Crystal record: SnIrO4 (I41md)

This crystal was modelled from IrO2 (P42/mnm) by replacing 50% of the Ir by Sn in an ordered pattern.

Method
Structure relaxed by PBEsol in the program VASP. Relaxed separately: the machine-learned potential MACE-MPA-0.

Computing times, on virtual CPUs of a shared server
Method | k-points | One run
PBEsol (VASP) | 7×7×7 | 3 min on 1 CPU
MACE-MPA-0 | n/a | under 1 s on 1 CPU
One run is the wall time to compute the 12-atom cell from scratch, at fixed geometry with those k-points, plus any analysis of its bands, orbitals and charges, which differs between methods.

The density of states is a broadened average over interpolated bands, and can be 20% or more from the value at the Fermi level itself. The orbitals' densities at the program's own Fermi level add up to more than the PBEsol density of states. Two such values in three are over 10% too low, and some by half.

Structure
The crystal is tetragonal, I41md (No. 109), with a = 6.541 Å, c = 6.420 Å. Its sites are O 8b (0, 0.190, 0.006), 8b (0.304, 0, 0.243); Sn 4a (0, 0, 0.753); Ir 4a (0, 0, 0.249).

Properties
Property | Method and value
Formation energy (eV/atom) | PBEsol gives −1.263, MACE-MPA-0 gives −1.305
Volume per atom (Å³) | PBEsol gives 11.45, MACE-MPA-0 gives 11.94
Bulk modulus (GPa) | PBEsol gives 235, MACE-MPA-0 gives 191
Density of states within 0.4 eV of E_F (states/eV per atom) | PBEsol gives 0.41
Shear modulus (GPa) | PBEsol gives 85, MACE-MPA-0 gives 74
Debye temperature from elasticity (K) | PBEsol gives 454, MACE-MPA-0 gives 426
Highest phonon at Γ (cm⁻¹) | PBEsol gives 762, MACE-MPA-0 gives 687

It has no band gap in PBEsol, and the states at the Fermi level are mainly Ir d and O p.

Stability
At 0 K, PBEsol finds no imaginary vibration at the zone centre.